Computed properties of Sr2AlIn3S8 (Pm)

This crystal was derived from SrIn2Te4 (Cccm) by replacing Te by S, then replacing 25% of the In by Al in an ordered pattern.

Structure relaxed by PBE in the program VASP. Relaxed separately: the machine-learned potential PET-OMat-S+D3(BJ).

Computing times, on virtual CPUs of a shared server
Method | k-points | One run
PBE (VASP) | 5×5×3 | 3.4 min on 6 CPUs
PET-OMat-S+D3(BJ) | n/a | under 1 s on 1 CPU
One run is the wall time to compute the 14-atom cell from scratch, at fixed geometry with those k-points, plus any analysis of its bands, orbitals and charges, which differs between methods.

The formation energy's elemental references include the S8 molecule.

Property | Method and value
Band gap (eV) | PBE gives 2.40
Formation energy (eV/atom) | PBE gives −1.137, PET-OMat-S+D3(BJ) gives −1.261
Volume per atom (Å³) | PBE gives 26.18, PET-OMat-S+D3(BJ) gives 24.80
Bulk modulus (GPa) | PET-OMat-S+D3(BJ) gives 38
Harmonic-mean electron mass (m_e) | PBE gives 0.311

In PBE the gap is nearly direct; the valence edge is mainly S p; the conduction edge is mainly S p, In s and S s.

At 0 K, PET-OMat-S+D3(BJ) finds no imaginary vibration in a supercell of 56 atoms. Its PBE energy of mixing from SrIn2S4 and SrAl2S4 in the Cccm structure is +8 meV/atom.

The crystal is monoclinic (Pm). Its primitive cell in POSCAR format:
Sr2AlIn3S8
1.0
-5.3294 3.2751 0
5.2687 3.1776 0
0 0 -10.7192
Sr Al In S
2 1 3 8
Direct
0.4958 0.4948 0.7522
0.4958 0.4948 0.2478
0.2304 0.7614 0
0.7707 0.2285 0
0.7803 0.2206 0.5
0.2297 0.7877 0.5
0.6093 0.7791 0
0.3365 0.1682 0
0.795 0.6453 0.5
0.2144 0.3609 0.5
0.5069 0.003 0.6773
0.0142 0.5264 0.8341
0.5069 0.003 0.3227
0.0142 0.5264 0.1659